Relaxed structures: TiSi2

In TiSi2, one Ti atom in 12 was replaced by Fe, Ru or Pt. All runs used one cell of 36 atoms, in which the atoms and the lattice relaxed.

TiSi2 (Fddd), relaxed in GAM (VASP):
{"group": "Fddd", "origin": 2, "cell": {"a": 4.617, "b": 7.821, "c": 8.391}, "sites": [["Si", "16f", 0.125, 0.2882, 0.125], ["Ti", "8b", 0.125, 0.125, 0.625]]}

Fe substituting for Ti in TiSi2 (Fddd), 1 in 12, relaxed in r2SCAN (our DFT code):
{"group": "C222", "cell": {"a": 8.497, "b": 14.214, "c": 8.173}, "sites": [["Fe", "2c", 0, 0.5, 0.5], ["Si", "4i", 0, 0, 0.3409], ["Si", "4j", 0, 0.5, 0.167], ["Si", "4k", 0.25, 0.25, 0.587], ["Si", "4k", 0.25, 0.25, 0.9156], ["Si", "8l", 0.0016, 0.3334, 0.6637], ["Si", "8l", 0.0018, 0.1672, 0.1613], ["Si", "8l", 0.2421, 0.4192, 0.4128], ["Si", "8l", 0.2491, 0.083, 0.0914], ["Ti", "2a", 0, 0, 0], ["Ti", "4g", 0, 0.3341, 0], ["Ti", "4h", 0, 0.1662, 0.5], ["Ti", "4k", 0.25, 0.25, 0.2557], ["Ti", "8l", 0.2489, 0.0835, 0.7525]]}

Fe substituting for Ti in TiSi2 (Fddd), 1 in 12, relaxed in PBEsol (our DFT code):
{"group": "C222", "cell": {"a": 8.476, "b": 14.166, "c": 8.129}, "sites": [["Fe", "2c", 0, 0.5, 0.5], ["Si", "4i", 0, 0, 0.3393], ["Si", "4j", 0, 0.5, 0.1679], ["Si", "4k", 0.25, 0.25, 0.586], ["Si", "4k", 0.25, 0.25, 0.9164], ["Si", "8l", 0.0015, 0.333, 0.6647], ["Si", "8l", 0.0015, 0.167, 0.1625], ["Si", "8l", 0.2425, 0.4188, 0.4135], ["Si", "8l", 0.2491, 0.0829, 0.0899], ["Ti", "2a", 0, 0, 0], ["Ti", "4g", 0, 0.3341, 0], ["Ti", "4h", 0, 0.1662, 0.5], ["Ti", "4k", 0.25, 0.25, 0.2554], ["Ti", "8l", 0.249, 0.0835, 0.7521]]}

Fe substituting for Ti in TiSi2 (Fddd), 1 in 12, relaxed in GAM (VASP):
{"group": "C222", "cell": {"a": 8.374, "b": 13.766, "c": 7.773}, "sites": [["Fe", "2c", 0, 0.5, 0.5], ["Si", "4i", 0, 0, 0.338], ["Si", "4j", 0, 0.5, 0.1669], ["Si", "4k", 0.25, 0.25, 0.588], ["Si", "4k", 0.25, 0.25, 0.917], ["Si", "8l", 0.0009, 0.1672, 0.1628], ["Si", "8l", 0.001, 0.3338, 0.6631], ["Si", "8l", 0.245, 0.4183, 0.4143], ["Si", "8l", 0.2489, 0.0831, 0.0899], ["Ti", "2a", 0, 0, 0], ["Ti", "4g", 0, 0.3345, 0], ["Ti", "4h", 0, 0.1666, 0.5], ["Ti", "4k", 0.25, 0.25, 0.2547], ["Ti", "8l", 0.2492, 0.0835, 0.752]]}

Fe substituting for Ti in TiSi2 (Fddd), 1 in 12, relaxed in r2SCAN+SOC (our DFT code):
{"group": "C222", "cell": {"a": 8.496, "b": 14.21, "c": 8.175}, "sites": [["Fe", "2c", 0, 0.5, 0.5], ["Si", "4i", 0, 0, 0.3408], ["Si", "4j", 0, 0.5, 0.1673], ["Si", "4k", 0.25, 0.25, 0.587], ["Si", "4k", 0.25, 0.25, 0.9156], ["Si", "8l", 0.0016, 0.3334, 0.6637], ["Si", "8l", 0.0018, 0.1672, 0.1614], ["Si", "8l", 0.2421, 0.4192, 0.4127], ["Si", "8l", 0.2491, 0.0831, 0.0913], ["Ti", "2a", 0, 0, 0], ["Ti", "4g", 0, 0.3342, 0], ["Ti", "4h", 0, 0.1663, 0.5], ["Ti", "4k", 0.25, 0.25, 0.2559], ["Ti", "8l", 0.2488, 0.0836, 0.7526]]}

Fe substituting for Ti in TiSi2 (Fddd), 1 in 12, relaxed in HSE06 (our DFT code):
{"group": "C222", "cell": {"a": 8.452, "b": 14.196, "c": 8.168}, "sites": [["Fe", "2c", 0, 0.5, 0.5], ["Si", "4i", 0, 0, 0.3402], ["Si", "4j", 0, 0.5, 0.1696], ["Si", "4k", 0.25, 0.25, 0.5848], ["Si", "4k", 0.25, 0.25, 0.9171], ["Si", "8l", 0.002, 0.1671, 0.1623], ["Si", "8l", 0.002, 0.3329, 0.6655], ["Si", "8l", 0.241, 0.419, 0.4133], ["Si", "8l", 0.2492, 0.0829, 0.0902], ["Ti", "2a", 0, 0, 0], ["Ti", "4g", 0, 0.334, 0], ["Ti", "4h", 0, 0.1661, 0.5], ["Ti", "4k", 0.25, 0.25, 0.2559], ["Ti", "8l", 0.2488, 0.0835, 0.7526]]}

Ru substituting for Ti in TiSi2 (Fddd), 1 in 12, relaxed in r2SCAN (our DFT code):
{"group": "C222", "cell": {"a": 8.511, "b": 14.244, "c": 8.197}, "sites": [["Ru", "2c", 0, 0.5, 0.5], ["Si", "4i", 0, 0, 0.3399], ["Si", "4j", 0, 0.5, 0.1635], ["Si", "4k", 0.25, 0.25, 0.5859], ["Si", "4k", 0.25, 0.25, 0.9148], ["Si", "8l", 0.0014, 0.1669, 0.1604], ["Si", "8l", 0.0018, 0.3316, 0.6656], ["Si", "8l", 0.2463, 0.4168, 0.408], ["Si", "8l", 0.2489, 0.0831, 0.091], ["Ti", "2a", 0, 0, 0], ["Ti", "4g", 0, 0.3341, 0], ["Ti", "4h", 0, 0.1663, 0.5], ["Ti", "4k", 0.25, 0.25, 0.2543], ["Ti", "8l", 0.2489, 0.0835, 0.7523]]}

Ru substituting for Ti in TiSi2 (Fddd), 1 in 12, relaxed in PBEsol (our DFT code):
{"group": "C222", "cell": {"a": 8.492, "b": 14.197, "c": 8.147}, "sites": [["Ru", "2c", 0, 0.5, 0.5], ["Si", "4i", 0, 0, 0.3382], ["Si", "4j", 0, 0.5, 0.1646], ["Si", "4k", 0.25, 0.25, 0.5849], ["Si", "4k", 0.25, 0.25, 0.9157], ["Si", "8l", 0.0011, 0.1668, 0.1616], ["Si", "8l", 0.0016, 0.3314, 0.6664], ["Si", "8l", 0.2468, 0.4165, 0.4092], ["Si", "8l", 0.2489, 0.0831, 0.0893], ["Ti", "2a", 0, 0, 0], ["Ti", "4g", 0, 0.3341, 0], ["Ti", "4h", 0, 0.1664, 0.5], ["Ti", "4k", 0.25, 0.25, 0.2539], ["Ti", "8l", 0.2491, 0.0835, 0.7519]]}

Ru substituting for Ti in TiSi2 (Fddd), 1 in 12, relaxed in GAM (VASP):
{"group": "C222", "cell": {"a": 8.384, "b": 13.8, "c": 7.796}, "sites": [["Ru", "2c", 0, 0.5, 0.5], ["Si", "4i", 0, 0, 0.3374], ["Si", "4j", 0, 0.5, 0.1633], ["Si", "4k", 0.25, 0.25, 0.5864], ["Si", "4k", 0.25, 0.25, 0.9145], ["Si", "8l", 0.0005, 0.3319, 0.6649], ["Si", "8l", 0.0009, 0.1666, 0.1621], ["Si", "8l", 0.2491, 0.0832, 0.0882], ["Si", "8l", 0.2495, 0.4163, 0.4105], ["Ti", "2a", 0, 0, 0], ["Ti", "4g", 0, 0.334, 0], ["Ti", "4h", 0, 0.1668, 0.5], ["Ti", "4k", 0.25, 0.25, 0.2525], ["Ti", "8l", 0.2495, 0.0834, 0.7509]]}

Ru substituting for Ti in TiSi2 (Fddd), 1 in 12, relaxed in r2SCAN+SOC (our DFT code):
{"group": "C222", "cell": {"a": 8.511, "b": 14.242, "c": 8.197}, "sites": [["Ru", "2c", 0, 0.5, 0.5], ["Si", "4i", 0, 0, 0.34], ["Si", "4j", 0, 0.5, 0.1636], ["Si", "4k", 0.25, 0.25, 0.5858], ["Si", "4k", 0.25, 0.25, 0.915], ["Si", "8l", 0.0014, 0.1669, 0.1605], ["Si", "8l", 0.0018, 0.3316, 0.6658], ["Si", "8l", 0.2463, 0.4168, 0.408], ["Si", "8l", 0.2489, 0.0832, 0.0908], ["Ti", "2a", 0, 0, 0], ["Ti", "4g", 0, 0.3341, 0], ["Ti", "4h", 0, 0.1664, 0.5], ["Ti", "4k", 0.25, 0.25, 0.2544], ["Ti", "8l", 0.2489, 0.0835, 0.7525]]}

Ru substituting for Ti in TiSi2 (Fddd), 1 in 12, relaxed in HSE06 (our DFT code):
{"group": "C222", "cell": {"a": 8.469, "b": 14.223, "c": 8.191}, "sites": [["Ru", "2c", 0, 0.5, 0.5], ["Si", "4i", 0, 0, 0.3388], ["Si", "4j", 0, 0.5, 0.1659], ["Si", "4k", 0.25, 0.25, 0.584], ["Si", "4k", 0.25, 0.25, 0.9164], ["Si", "8l", 0.0015, 0.1669, 0.1613], ["Si", "8l", 0.0021, 0.3314, 0.6667], ["Si", "8l", 0.246, 0.4167, 0.4085], ["Si", "8l", 0.249, 0.0831, 0.09], ["Ti", "2a", 0, 0, 0], ["Ti", "4g", 0, 0.3341, 0], ["Ti", "4h", 0, 0.1664, 0.5], ["Ti", "4k", 0.25, 0.25, 0.2545], ["Ti", "8l", 0.2488, 0.0835, 0.7525]]}

Pt substituting for Ti in TiSi2 (Fddd), 1 in 12, relaxed in r2SCAN (our DFT code):
{"group": "C222", "cell": {"a": 8.524, "b": 14.259, "c": 8.26}, "sites": [["Pt", "2c", 0, 0.5, 0.5], ["Si", "4i", 0, 0, 0.3425], ["Si", "4j", 0, 0.5, 0.1487], ["Si", "4k", 0.25, 0.25, 0.5842], ["Si", "4k", 0.25, 0.25, 0.9138], ["Si", "8l", 0.0003, 0.166, 0.1608], ["Si", "8l", 0.0032, 0.3277, 0.6697], ["Si", "8l", 0.2493, 0.0829, 0.0922], ["Si", "8l", 0.2495, 0.4155, 0.4038], ["Ti", "2a", 0, 0, 0], ["Ti", "4g", 0, 0.3338, 0], ["Ti", "4h", 0, 0.1657, 0.5], ["Ti", "4k", 0.25, 0.25, 0.2535], ["Ti", "8l", 0.2495, 0.4173, 0.7518]]}

Pt substituting for Ti in TiSi2 (Fddd), 1 in 12, relaxed in PBEsol (our DFT code):
{"group": "C222", "cell": {"a": 8.509, "b": 14.207, "c": 8.197}, "sites": [["Pt", "2c", 0, 0.5, 0.5], ["Si", "4i", 0, 0, 0.3408], ["Si", "4j", 0, 0.5, 0.1514], ["Si", "4k", 0.25, 0.25, 0.5834], ["Si", "4k", 0.25, 0.25, 0.9148], ["Si", "8l", 0.0002, 0.1658, 0.1619], ["Si", "8l", 0.0027, 0.3279, 0.67], ["Si", "8l", 0.2492, 0.0829, 0.0904], ["Si", "8l", 0.25, 0.0847, 0.4054], ["Ti", "2a", 0, 0, 0], ["Ti", "4g", 0, 0.3337, 0], ["Ti", "4h", 0, 0.1659, 0.5], ["Ti", "4k", 0.25, 0.25, 0.2533], ["Ti", "8l", 0.2495, 0.4172, 0.7513]]}

Pt substituting for Ti in TiSi2 (Fddd), 1 in 12, relaxed in GAM (VASP):
{"group": "C222", "cell": {"a": 8.413, "b": 13.812, "c": 7.812}, "sites": [["Pt", "2c", 0, 0.5, 0.5], ["Si", "4i", 0, 0, 0.3383], ["Si", "4j", 0, 0.5, 0.1564], ["Si", "4k", 0.25, 0.25, 0.585], ["Si", "4k", 0.25, 0.25, 0.9126], ["Si", "8l", 0.0007, 0.1657, 0.1624], ["Si", "8l", 0.0008, 0.3293, 0.6672], ["Si", "8l", 0.2464, 0.0845, 0.4084], ["Si", "8l", 0.2499, 0.083, 0.0879], ["Ti", "2a", 0, 0, 0], ["Ti", "4g", 0, 0.3334, 0], ["Ti", "4h", 0, 0.1668, 0.5], ["Ti", "4k", 0.25, 0.25, 0.2517], ["Ti", "8l", 0.2497, 0.4169, 0.7499]]}

Pt substituting for Ti in TiSi2 (Fddd), 1 in 12, relaxed in r2SCAN+SOC (our DFT code):
{"group": "C222", "cell": {"a": 8.523, "b": 14.253, "c": 8.261}, "sites": [["Pt", "2c", 0, 0.5, 0.5], ["Si", "4i", 0, 0, 0.3426], ["Si", "4j", 0, 0.5, 0.1487], ["Si", "4k", 0.25, 0.25, 0.5842], ["Si", "4k", 0.25, 0.25, 0.9138], ["Si", "8l", 0.0004, 0.166, 0.1606], ["Si", "8l", 0.0031, 0.3278, 0.6698], ["Si", "8l", 0.2492, 0.0829, 0.0922], ["Si", "8l", 0.2494, 0.4156, 0.4038], ["Ti", "2a", 0, 0, 0], ["Ti", "4g", 0, 0.3338, 0], ["Ti", "4h", 0, 0.1657, 0.5], ["Ti", "4k", 0.25, 0.25, 0.2536], ["Ti", "8l", 0.2495, 0.4172, 0.7518]]}

Pt substituting for Ti in TiSi2 (Fddd), 1 in 12, relaxed in HSE06 (our DFT code):
{"group": "C222", "cell": {"a": 8.483, "b": 14.231, "c": 8.258}, "sites": [["Pt", "2c", 0, 0.5, 0.5], ["Si", "4i", 0, 0, 0.3421], ["Si", "4j", 0, 0.5, 0.1491], ["Si", "4k", 0.25, 0.25, 0.5824], ["Si", "4k", 0.25, 0.25, 0.9155], ["Si", "8l", 0.0003, 0.166, 0.1618], ["Si", "8l", 0.0033, 0.3279, 0.6702], ["Si", "8l", 0.2491, 0.083, 0.0913], ["Si", "8l", 0.2494, 0.4153, 0.4039], ["Ti", "2a", 0, 0, 0], ["Ti", "4g", 0, 0.3338, 0], ["Ti", "4h", 0, 0.1657, 0.5], ["Ti", "4k", 0.25, 0.25, 0.2538], ["Ti", "8l", 0.2495, 0.4175, 0.7519]]}
